Relaxed structures: PbTiO3

A uniaxial stress strained PbTiO3 along [100]. Positive strain is tensile. The atoms and the rest of the lattice relaxed, so that the only stress is the imposed one.

PbTiO3 (P4mm), -1.2% uniaxial strain along [100], relaxed in PBE (VASP):
{"group": "Pmm2", "cell": {"a": 3.796, "b": 3.854, "c": 4.805}, "sites": [["O", "1b", 0, 0.5, 0.4835], ["O", "1c", 0.5, 0, 0.4895], ["O", "1d", 0.5, 0.5, 0.9626], ["Pb", "1a", 0, 0, 0.1558], ["Ti", "1d", 0.5, 0.5, 0.5988]]}

PbTiO3 (P4mm), +1.2% uniaxial strain along [100], relaxed in PBE (VASP):
{"group": "Pmm2", "cell": {"a": 3.831, "b": 3.888, "c": 4.716}, "sites": [["O", "1b", 0, 0.5, 0.5153], ["O", "1c", 0.5, 0, 0.5101], ["O", "1d", 0.5, 0.5, 0.0339], ["Pb", "1a", 0, 0, 0.8464], ["Ti", "1d", 0.5, 0.5, 0.4041]]}

PbTiO3 (P4mm), +2.4% uniaxial strain along [100], relaxed in PBE (VASP):
{"group": "Pmm2", "cell": {"a": 3.821, "b": 3.934, "c": 4.671}, "sites": [["O", "1b", 0, 0.5, 0.5171], ["O", "1c", 0.5, 0, 0.5075], ["O", "1d", 0.5, 0.5, 0.0321], ["Pb", "1a", 0, 0, 0.8475], ["Ti", "1d", 0.5, 0.5, 0.4056]]}

PbTiO3 (P4mm), +2.4% uniaxial strain along [100], other dimensions held, relaxed in PBE (VASP):
{"group": "Pmm2", "cell": {"a": 3.842, "b": 3.934, "c": 4.761}, "sites": [["O", "1b", 0, 0.5, 0.517], ["O", "1c", 0.5, 0, 0.5096], ["O", "1d", 0.5, 0.5, 0.0393], ["Pb", "1a", 0, 0, 0.8395], ["Ti", "1d", 0.5, 0.5, 0.4044]]}
